Relaxed structures: SiC

In SiC, one Si atom in 35 (site 3 of 5) was replaced by Li, Zn or Se. All runs used one cell of 70 atoms, in which the atoms and the lattice relaxed.

SiC (R3m), relaxed in r2SCANh:
{"group": "R3m", "cell": {"a": 3.073, "c": 37.702}, "sites": [["C", "3a", 0, 0, 0.05], ["C", "3a", 0, 0, 0.1834], ["C", "3a", 0, 0, 0.3168], ["C", "3a", 0, 0, 0.5836], ["C", "3a", 0, 0, 0.7835], ["Si", "3a", 0, 0, 0], ["Si", "3a", 0, 0, 0.1334], ["Si", "3a", 0, 0, 0.2668], ["Si", "3a", 0, 0, 0.5334], ["Si", "3a", 0, 0, 0.7334]]}

Li substituting for Si (site 3 of 5) in SiC (R3m), 1 in 35, spin-polarized, relaxed in r2SCAN:
{"group": "R3", "cell": {"a": 8.165, "c": 37.857}, "sites": [["C", "3a", 0, 0, 0.0121], ["C", "3a", 0, 0, 0.2119], ["C", "3a", 0, 0, 0.4787], ["C", "3a", 0, 0, 0.6124], ["C", "3a", 0, 0, 0.7502], ["C", "9b", 0.0472, 0.2375, 0.4122], ["C", "9b", 0.0473, 0.2381, 0.1453], ["C", "9b", 0.0474, 0.2381, 0.8787], ["C", "9b", 0.0475, 0.2373, 0.2783], ["C", "9b", 0.0536, 0.2652, 0.6771], ["C", "9b", 0.1419, 0.7146, 0.4789], ["C", "9b", 0.142, 0.712, 0.0121], ["C", "9b", 0.1423, 0.713, 0.6116], ["C", "9b", 0.1425, 0.7134, 0.7455], ["C", "9b", 0.1433, 0.7146, 0.2122], ["Li", "3a", 0, 0, 0.6941], ["Si", "3a", 0, 0, 0.1618], ["Si", "3a", 0, 0, 0.4288], ["Si", "3a", 0, 0, 0.5621], ["Si", "3a", 0, 0, 0.9619], ["Si", "9b", 0.0468, 0.2367, 0.3623], ["Si", "9b", 0.047, 0.238, 0.0953], ["Si", "9b", 0.0474, 0.2377, 0.2285], ["Si", "9b", 0.0476, 0.238, 0.8286], ["Si", "9b", 0.0482, 0.2402, 0.6284], ["Si", "9b", 0.141, 0.7116, 0.6956], ["Si", "9b", 0.1417, 0.7147, 0.4287], ["Si", "9b", 0.1426, 0.7138, 0.5618], ["Si", "9b", 0.1429, 0.7141, 0.9619], ["Si", "9b", 0.1437, 0.7151, 0.1621]]}

Li substituting for Si (site 3 of 5) in SiC (R3m), 1 in 35, spin-polarized, relaxed in PBEsol:
{"group": "R3", "cell": {"a": 8.164, "c": 37.852}, "sites": [["C", "3a", 0, 0, 0.2498], ["C", "3a", 0, 0, 0.3877], ["C", "3a", 0, 0, 0.5213], ["C", "3a", 0, 0, 0.7881], ["C", "3a", 0, 0, 0.9879], ["C", "9b", 0.0453, 0.8088, 0.6546], ["C", "9b", 0.0463, 0.8089, 0.055], ["C", "9b", 0.0466, 0.8092, 0.9212], ["C", "9b", 0.0479, 0.8085, 0.1877], ["C", "9b", 0.0479, 0.8099, 0.4545], ["C", "9b", 0.1225, 0.4024, 0.9896], ["C", "9b", 0.1425, 0.4286, 0.5214], ["C", "9b", 0.1426, 0.4286, 0.788], ["C", "9b", 0.143, 0.4292, 0.2545], ["C", "9b", 0.1437, 0.4293, 0.3884], ["Li", "3a", 0, 0, 0.3058], ["Si", "3a", 0, 0, 0.038], ["Si", "3a", 0, 0, 0.438], ["Si", "3a", 0, 0, 0.5712], ["Si", "3a", 0, 0, 0.8382], ["Si", "9b", 0.0454, 0.8076, 0.9711], ["Si", "9b", 0.0472, 0.8093, 0.1049], ["Si", "9b", 0.0477, 0.8098, 0.7048], ["Si", "9b", 0.048, 0.8085, 0.2381], ["Si", "9b", 0.0485, 0.8105, 0.5046], ["Si", "9b", 0.1415, 0.4265, 0.0382], ["Si", "9b", 0.1424, 0.4287, 0.5714], ["Si", "9b", 0.143, 0.4293, 0.3044], ["Si", "9b", 0.143, 0.4287, 0.8381], ["Si", "9b", 0.143, 0.4289, 0.4382]]}

Li substituting for Si (site 3 of 5) in SiC (R3m), 1 in 35, spin-polarized, relaxed in r2SCAN+D4:
{"group": "R3", "cell": {"a": 8.146, "c": 37.773}, "sites": [["C", "3a", 0, 0, 0.1019], ["C", "3a", 0, 0, 0.2356], ["C", "3a", 0, 0, 0.5024], ["C", "3a", 0, 0, 0.7021], ["C", "3a", 0, 0, 0.9642], ["C", "9b", 0.0455, 0.8088, 0.3689], ["C", "9b", 0.0464, 0.809, 0.7693], ["C", "9b", 0.0467, 0.8092, 0.6355], ["C", "9b", 0.0479, 0.8085, 0.902], ["C", "9b", 0.0479, 0.8099, 0.1688], ["C", "9b", 0.1221, 0.4019, 0.7039], ["C", "9b", 0.1425, 0.4286, 0.2357], ["C", "9b", 0.1426, 0.4286, 0.5023], ["C", "9b", 0.1431, 0.4292, 0.9688], ["C", "9b", 0.1435, 0.4293, 0.1027], ["Li", "3a", 0, 0, 0.0202], ["Si", "3a", 0, 0, 0.1522], ["Si", "3a", 0, 0, 0.2855], ["Si", "3a", 0, 0, 0.5524], ["Si", "3a", 0, 0, 0.7523], ["Si", "9b", 0.045, 0.8076, 0.6853], ["Si", "9b", 0.0472, 0.8093, 0.8192], ["Si", "9b", 0.0475, 0.8096, 0.4191], ["Si", "9b", 0.048, 0.8084, 0.9523], ["Si", "9b", 0.0484, 0.8104, 0.2189], ["Si", "9b", 0.1415, 0.4266, 0.7526], ["Si", "9b", 0.1424, 0.4287, 0.2856], ["Si", "9b", 0.143, 0.4287, 0.5524], ["Si", "9b", 0.143, 0.429, 0.1525], ["Si", "9b", 0.1435, 0.4299, 0.0186]]}

Li substituting for Si (site 3 of 5) in SiC (R3m), 1 in 35, spin-polarized, relaxed in r2SCANh:
{"group": "R3", "cell": {"a": 8.15, "c": 37.785}, "sites": [["C", "3a", 0, 0, 0.0122], ["C", "3a", 0, 0, 0.2119], ["C", "3a", 0, 0, 0.4787], ["C", "3a", 0, 0, 0.6124], ["C", "3a", 0, 0, 0.75], ["C", "9b", 0.0473, 0.2375, 0.4122], ["C", "9b", 0.0473, 0.2381, 0.1453], ["C", "9b", 0.0474, 0.2381, 0.8787], ["C", "9b", 0.0475, 0.2373, 0.2783], ["C", "9b", 0.0537, 0.2655, 0.6771], ["C", "9b", 0.1419, 0.7146, 0.4789], ["C", "9b", 0.1421, 0.7121, 0.0121], ["C", "9b", 0.1423, 0.7131, 0.6116], ["C", "9b", 0.1425, 0.7133, 0.7455], ["C", "9b", 0.1433, 0.7146, 0.2122], ["Li", "3a", 0, 0, 0.6939], ["Si", "3a", 0, 0, 0.1619], ["Si", "3a", 0, 0, 0.4288], ["Si", "3a", 0, 0, 0.5621], ["Si", "3a", 0, 0, 0.9619], ["Si", "9b", 0.0467, 0.2364, 0.3623], ["Si", "9b", 0.047, 0.238, 0.0954], ["Si", "9b", 0.0474, 0.2377, 0.2285], ["Si", "9b", 0.0476, 0.2379, 0.8286], ["Si", "9b", 0.0482, 0.2402, 0.6283], ["Si", "9b", 0.1409, 0.7112, 0.6957], ["Si", "9b", 0.1417, 0.7147, 0.4287], ["Si", "9b", 0.1426, 0.7138, 0.5618], ["Si", "9b", 0.1429, 0.7141, 0.9619], ["Si", "9b", 0.1437, 0.715, 0.1621]]}

Li substituting for Si (site 3 of 5) in SiC (R3m), 1 in 35, spin-polarized, relaxed in HSE06:
{"group": "R3", "cell": {"a": 8.152, "c": 37.785}, "sites": [["C", "3a", 0, 0, 0.0122], ["C", "3a", 0, 0, 0.2119], ["C", "3a", 0, 0, 0.4787], ["C", "3a", 0, 0, 0.6124], ["C", "3a", 0, 0, 0.75], ["C", "9b", 0.0472, 0.2375, 0.4122], ["C", "9b", 0.0473, 0.2381, 0.1453], ["C", "9b", 0.0473, 0.2381, 0.8787], ["C", "9b", 0.0475, 0.2373, 0.2783], ["C", "9b", 0.0538, 0.2655, 0.6771], ["C", "9b", 0.1418, 0.7146, 0.4789], ["C", "9b", 0.1422, 0.712, 0.0121], ["C", "9b", 0.1423, 0.713, 0.6116], ["C", "9b", 0.1425, 0.7133, 0.7455], ["C", "9b", 0.1433, 0.7146, 0.2122], ["Li", "3a", 0, 0, 0.6939], ["Si", "3a", 0, 0, 0.1619], ["Si", "3a", 0, 0, 0.4288], ["Si", "3a", 0, 0, 0.562], ["Si", "3a", 0, 0, 0.9619], ["Si", "9b", 0.0467, 0.2362, 0.3623], ["Si", "9b", 0.047, 0.2379, 0.0954], ["Si", "9b", 0.0474, 0.2377, 0.2285], ["Si", "9b", 0.0476, 0.2379, 0.8286], ["Si", "9b", 0.0483, 0.2402, 0.6282], ["Si", "9b", 0.1409, 0.711, 0.6956], ["Si", "9b", 0.1416, 0.7147, 0.4287], ["Si", "9b", 0.1426, 0.7138, 0.5618], ["Si", "9b", 0.143, 0.7141, 0.9619], ["Si", "9b", 0.1437, 0.715, 0.1621]]}

Zn substituting for Si (site 3 of 5) in SiC (R3m), 1 in 35, spin-polarized, relaxed in r2SCAN:
{"group": "R3", "cell": {"a": 8.165, "c": 37.838}, "sites": [["C", "3a", 0, 0, 0.0409], ["C", "3a", 0, 0, 0.1786], ["C", "3a", 0, 0, 0.4407], ["C", "3a", 0, 0, 0.6405], ["C", "3a", 0, 0, 0.9072], ["C", "9b", 0.0469, 0.2375, 0.8406], ["C", "9b", 0.0473, 0.2374, 0.7069], ["C", "9b", 0.0473, 0.238, 0.5738], ["C", "9b", 0.0475, 0.238, 0.3072], ["C", "9b", 0.0518, 0.2574, 0.1063], ["C", "9b", 0.1411, 0.7107, 0.4406], ["C", "9b", 0.1421, 0.7146, 0.9075], ["C", "9b", 0.1424, 0.7133, 0.0402], ["C", "9b", 0.1426, 0.7135, 0.174], ["C", "9b", 0.1432, 0.7146, 0.6407], ["Si", "3a", 0, 0, 0.3905], ["Si", "3a", 0, 0, 0.5904], ["Si", "3a", 0, 0, 0.8572], ["Si", "3a", 0, 0, 0.9908], ["Si", "9b", 0.0448, 0.2367, 0.7905], ["Si", "9b", 0.047, 0.2379, 0.5238], ["Si", "9b", 0.0474, 0.2378, 0.6571], ["Si", "9b", 0.0477, 0.2382, 0.2572], ["Si", "9b", 0.0481, 0.2403, 0.0572], ["Si", "9b", 0.1406, 0.7152, 0.8573], ["Si", "9b", 0.1418, 0.7133, 0.1239], ["Si", "9b", 0.1427, 0.714, 0.9904], ["Si", "9b", 0.1427, 0.7138, 0.3905], ["Si", "9b", 0.144, 0.7153, 0.5907], ["Zn", "3a", 0, 0, 0.1229]]}

Zn substituting for Si (site 3 of 5) in SiC (R3m), 1 in 35, spin-polarized, relaxed in r2SCAN+D4:
{"group": "R3", "cell": {"a": 8.147, "c": 37.754}, "sites": [["C", "3a", 0, 0, 0.0409], ["C", "3a", 0, 0, 0.1786], ["C", "3a", 0, 0, 0.4407], ["C", "3a", 0, 0, 0.6405], ["C", "3a", 0, 0, 0.9072], ["C", "9b", 0.0469, 0.2375, 0.8406], ["C", "9b", 0.0473, 0.2374, 0.7069], ["C", "9b", 0.0473, 0.238, 0.5738], ["C", "9b", 0.0475, 0.238, 0.3072], ["C", "9b", 0.0518, 0.2573, 0.1063], ["C", "9b", 0.1411, 0.7107, 0.4406], ["C", "9b", 0.1421, 0.7146, 0.9075], ["C", "9b", 0.1424, 0.7133, 0.0402], ["C", "9b", 0.1426, 0.7135, 0.174], ["C", "9b", 0.1432, 0.7146, 0.6407], ["Si", "3a", 0, 0, 0.3905], ["Si", "3a", 0, 0, 0.5904], ["Si", "3a", 0, 0, 0.8572], ["Si", "3a", 0, 0, 0.9908], ["Si", "9b", 0.0449, 0.2367, 0.7905], ["Si", "9b", 0.047, 0.2379, 0.5238], ["Si", "9b", 0.0474, 0.2378, 0.6571], ["Si", "9b", 0.0477, 0.2382, 0.2572], ["Si", "9b", 0.0481, 0.2402, 0.0572], ["Si", "9b", 0.1406, 0.7152, 0.8573], ["Si", "9b", 0.1418, 0.7132, 0.1239], ["Si", "9b", 0.1427, 0.714, 0.9904], ["Si", "9b", 0.1427, 0.7138, 0.3905], ["Si", "9b", 0.144, 0.7153, 0.5907], ["Zn", "3a", 0, 0, 0.1229]]}

Se substituting for Si (site 3 of 5) in SiC (R3m), 1 in 35, relaxed in r2SCAN:
{"group": "R3", "cell": {"a": 8.191, "c": 37.815}, "sites": [["C", "3a", 0, 0, 0.1008], ["C", "3a", 0, 0, 0.2355], ["C", "3a", 0, 0, 0.5024], ["C", "3a", 0, 0, 0.7021], ["C", "3a", 0, 0, 0.966], ["C", "9b", 0.041, 0.8063, 0.3689], ["C", "9b", 0.0457, 0.8089, 0.7693], ["C", "9b", 0.0467, 0.8092, 0.6355], ["C", "9b", 0.0478, 0.8101, 0.1686], ["C", "9b", 0.0479, 0.8089, 0.9021], ["C", "9b", 0.1177, 0.3955, 0.7036], ["C", "9b", 0.1425, 0.4293, 0.9689], ["C", "9b", 0.1426, 0.4287, 0.5023], ["C", "9b", 0.1427, 0.4285, 0.2356], ["C", "9b", 0.1434, 0.43, 0.1027], ["Se", "3a", 0, 0, 0.0197], ["Si", "3a", 0, 0, 0.1517], ["Si", "3a", 0, 0, 0.2855], ["Si", "3a", 0, 0, 0.5524], ["Si", "3a", 0, 0, 0.7523], ["Si", "9b", 0.0419, 0.8091, 0.6856], ["Si", "9b", 0.0464, 0.8091, 0.4192], ["Si", "9b", 0.0468, 0.8092, 0.8191], ["Si", "9b", 0.0482, 0.8105, 0.2187], ["Si", "9b", 0.0488, 0.8063, 0.952], ["Si", "9b", 0.1383, 0.4225, 0.7528], ["Si", "9b", 0.1422, 0.4346, 0.019], ["Si", "9b", 0.1427, 0.4284, 0.5523], ["Si", "9b", 0.1427, 0.4289, 0.2856], ["Si", "9b", 0.1431, 0.4292, 0.1525]]}

Se substituting for Si (site 3 of 5) in SiC (R3m), 1 in 35, relaxed in PBEsol:
{"group": "R3", "cell": {"a": 8.189, "c": 37.805}, "sites": [["C", "3a", 0, 0, 0.1009], ["C", "3a", 0, 0, 0.2355], ["C", "3a", 0, 0, 0.5024], ["C", "3a", 0, 0, 0.7021], ["C", "3a", 0, 0, 0.9661], ["C", "9b", 0.0414, 0.8067, 0.3689], ["C", "9b", 0.0456, 0.8089, 0.7693], ["C", "9b", 0.0468, 0.8092, 0.6355], ["C", "9b", 0.0477, 0.8101, 0.1686], ["C", "9b", 0.0478, 0.8089, 0.9021], ["C", "9b", 0.1195, 0.3977, 0.7036], ["C", "9b", 0.1425, 0.4293, 0.9689], ["C", "9b", 0.1425, 0.4287, 0.5023], ["C", "9b", 0.1427, 0.4285, 0.2356], ["C", "9b", 0.1435, 0.43, 0.1027], ["Se", "3a", 0, 0, 0.0199], ["Si", "3a", 0, 0, 0.1517], ["Si", "3a", 0, 0, 0.2855], ["Si", "3a", 0, 0, 0.5524], ["Si", "3a", 0, 0, 0.7523], ["Si", "9b", 0.0416, 0.8087, 0.6856], ["Si", "9b", 0.0467, 0.8092, 0.4192], ["Si", "9b", 0.0467, 0.8092, 0.8191], ["Si", "9b", 0.0482, 0.8105, 0.2187], ["Si", "9b", 0.0487, 0.8064, 0.952], ["Si", "9b", 0.1386, 0.4228, 0.7529], ["Si", "9b", 0.1424, 0.4344, 0.0189], ["Si", "9b", 0.1427, 0.4284, 0.5523], ["Si", "9b", 0.1427, 0.4289, 0.2856], ["Si", "9b", 0.1432, 0.4292, 0.1525]]}

Se substituting for Si (site 3 of 5) in SiC (R3m), 1 in 35, relaxed in r2SCAN+D4:
{"group": "R3", "cell": {"a": 8.173, "c": 37.731}, "sites": [["C", "3a", 0, 0, 0.0927], ["C", "3a", 0, 0, 0.3596], ["C", "3a", 0, 0, 0.5592], ["C", "3a", 0, 0, 0.8231], ["C", "3a", 0, 0, 0.958], ["C", "9b", 0.041, 0.8063, 0.226], ["C", "9b", 0.0456, 0.8089, 0.6265], ["C", "9b", 0.0468, 0.8091, 0.4927], ["C", "9b", 0.0478, 0.8101, 0.0257], ["C", "9b", 0.0479, 0.8089, 0.7593], ["C", "9b", 0.1178, 0.3956, 0.5608], ["C", "9b", 0.1425, 0.4293, 0.826], ["C", "9b", 0.1426, 0.4287, 0.3594], ["C", "9b", 0.1427, 0.4285, 0.0928], ["C", "9b", 0.1434, 0.43, 0.9599], ["Se", "3a", 0, 0, 0.8768], ["Si", "3a", 0, 0, 0.0088], ["Si", "3a", 0, 0, 0.1426], ["Si", "3a", 0, 0, 0.4095], ["Si", "3a", 0, 0, 0.6094], ["Si", "9b", 0.0418, 0.809, 0.5428], ["Si", "9b", 0.0465, 0.8091, 0.2763], ["Si", "9b", 0.0468, 0.8092, 0.6763], ["Si", "9b", 0.0482, 0.8105, 0.0759], ["Si", "9b", 0.0488, 0.8063, 0.8091], ["Si", "9b", 0.1384, 0.4225, 0.6099], ["Si", "9b", 0.1422, 0.4346, 0.8761], ["Si", "9b", 0.1427, 0.4284, 0.4095], ["Si", "9b", 0.1427, 0.4289, 0.1427], ["Si", "9b", 0.1431, 0.4292, 0.0096]]}

Se substituting for Si (site 3 of 5) in SiC (R3m), 1 in 35, relaxed in r2SCANh:
{"group": "R3", "cell": {"a": 8.177, "c": 37.728}, "sites": [["C", "3a", 0, 0, 0.1007], ["C", "3a", 0, 0, 0.2355], ["C", "3a", 0, 0, 0.5024], ["C", "3a", 0, 0, 0.7021], ["C", "3a", 0, 0, 0.9663], ["C", "9b", 0.0408, 0.8062, 0.3689], ["C", "9b", 0.0456, 0.8089, 0.7693], ["C", "9b", 0.0467, 0.8092, 0.6355], ["C", "9b", 0.0477, 0.81, 0.1686], ["C", "9b", 0.0479, 0.809, 0.9022], ["C", "9b", 0.1177, 0.3955, 0.7035], ["C", "9b", 0.1425, 0.4294, 0.9689], ["C", "9b", 0.1426, 0.4287, 0.5023], ["C", "9b", 0.1427, 0.4285, 0.2356], ["C", "9b", 0.1433, 0.43, 0.1027], ["Se", "3a", 0, 0, 0.0199], ["Si", "3a", 0, 0, 0.1516], ["Si", "3a", 0, 0, 0.2855], ["Si", "3a", 0, 0, 0.5524], ["Si", "3a", 0, 0, 0.7523], ["Si", "9b", 0.0419, 0.8091, 0.6857], ["Si", "9b", 0.0464, 0.809, 0.4191], ["Si", "9b", 0.0468, 0.8092, 0.8191], ["Si", "9b", 0.0481, 0.8104, 0.2187], ["Si", "9b", 0.0488, 0.8063, 0.952], ["Si", "9b", 0.1383, 0.4223, 0.7527], ["Si", "9b", 0.1421, 0.4347, 0.019], ["Si", "9b", 0.1427, 0.4289, 0.2856], ["Si", "9b", 0.1427, 0.4284, 0.5523], ["Si", "9b", 0.1431, 0.4292, 0.1525]]}

Se substituting for Si (site 3 of 5) in SiC (R3m), 1 in 35, relaxed in HSE06:
{"group": "R3", "cell": {"a": 8.18, "c": 37.685}, "sites": [["C", "3a", 0, 0, 0.0122], ["C", "3a", 0, 0, 0.2119], ["C", "3a", 0, 0, 0.4788], ["C", "3a", 0, 0, 0.6138], ["C", "3a", 0, 0, 0.7469], ["C", "9b", 0.0462, 0.2371, 0.4121], ["C", "9b", 0.0466, 0.2366, 0.2783], ["C", "9b", 0.0472, 0.2379, 0.8787], ["C", "9b", 0.0476, 0.2382, 0.1454], ["C", "9b", 0.0556, 0.2708, 0.6777], ["C", "9b", 0.1395, 0.7073, 0.0121], ["C", "9b", 0.1423, 0.7123, 0.6117], ["C", "9b", 0.1426, 0.7132, 0.7455], ["C", "9b", 0.1426, 0.7144, 0.4786], ["C", "9b", 0.1433, 0.7142, 0.2124], ["Se", "3a", 0, 0, 0.6938], ["Si", "3a", 0, 0, 0.1619], ["Si", "3a", 0, 0, 0.4288], ["Si", "3a", 0, 0, 0.5628], ["Si", "3a", 0, 0, 0.9621], ["Si", "9b", 0.0405, 0.2319, 0.362], ["Si", "9b", 0.0471, 0.2377, 0.0954], ["Si", "9b", 0.0472, 0.2375, 0.2285], ["Si", "9b", 0.0476, 0.2382, 0.8286], ["Si", "9b", 0.0493, 0.2446, 0.6283], ["Si", "9b", 0.1398, 0.7155, 0.4287], ["Si", "9b", 0.1424, 0.7082, 0.6953], ["Si", "9b", 0.1424, 0.7131, 0.9619], ["Si", "9b", 0.1426, 0.7135, 0.5619], ["Si", "9b", 0.1435, 0.7146, 0.1622]]}
